Computed properties of Mg2Ge2NSb3 (C2)

Mg2Ge2NSb3 was derived from Mg2Ge2PAs3 (C2) by replacing As by Sb, then replacing P by N.

VASP relaxed the cell in HSE06, with PBE PAW potentials (N, Mg, Ge_d, Sb_GW), a 520 eV cutoff, Gaussian smearing of 0.1 eV, 25% exact exchange screened at 0.2 1/Å, and energies, forces and stresses corrected to twice the k-points along each axis by r2SCAN's change. A copy was also relaxed with r2SCAN (VASP), the machine-learned potential PET-MAD-S 1.6 and PBEsol (VASP).

Computing times, on virtual CPUs of a shared Intel Xeon server
Method | k-points | One run
HSE06 (VASP) | 3×3×3 | 6.2 min on 12 CPUs
PBEsol (VASP) | 7×7×7 | 4.1 min on 2 CPUs
r2SCAN (VASP) | 7×7×7 | 3.5 min on 6 CPUs
HSEsol (VASP) | 3×3×3 | 7.1 min on 8 CPUs
PET-MAD-S 1.6 | n/a | under 1 s on 1 CPU
One run is the wall time to compute the 8-atom cell from scratch, at fixed geometry with those k-points, plus any analysis of its bands, orbitals and charges, which differs between methods. Semilocal runs correct the energies, forces and stresses of HSE06 (VASP) and HSEsol (VASP) for a coarse k-mesh, and a single run's time leaves them out.

Spin-orbit coupling is left out of the properties listed below, though the crystal holds Sb. The HSE06 k-mesh is coarse, which can put its gap about 0.05 eV off. The density of states is a broadened average over interpolated bands, and can be 20% or more from the value at the Fermi level itself.

data_Mg2Ge2NSb3
_symmetry_space_group_name_H-M 'C2'
_symmetry_Int_Tables_number 5
_cell_length_a 11.961
_cell_length_b 6.153
_cell_length_c 5.915
_cell_angle_alpha 90
_cell_angle_beta 115.7
_cell_angle_gamma 90
loop_
_atom_site_label
_atom_site_fract_x
_atom_site_fract_y
_atom_site_fract_z
Mg1 0.0934 0.0619 0.7976
N1 0 0.274 0.5
Ge1 0.1107 0.44 0.4113
Sb1 0 0.687 0
Sb2 0.259 0.2371 0.2569

Band gap (eV): HSE06 gives 0.38, r2SCAN gives 0.19, PBEsol gives 0.00
Formation energy (eV/atom): HSE06 gives −0.133, r2SCAN gives −0.162, PET-MAD-S 1.6 gives −0.137, PBEsol gives −0.112
Volume per atom (Å³): HSE06 gives 24.52, r2SCAN gives 24.73, PET-MAD-S 1.6 gives 24.63, PBEsol gives 24.30
Bulk modulus (GPa): PET-MAD-S 1.6 gives 52
Density of states at E_F (states/eV per atom): PBEsol gives 0.07

In HSE06 the gap is indirect.

At 0 K, PET-MAD-S 1.6 finds no imaginary vibration in a supercell of 64 atoms.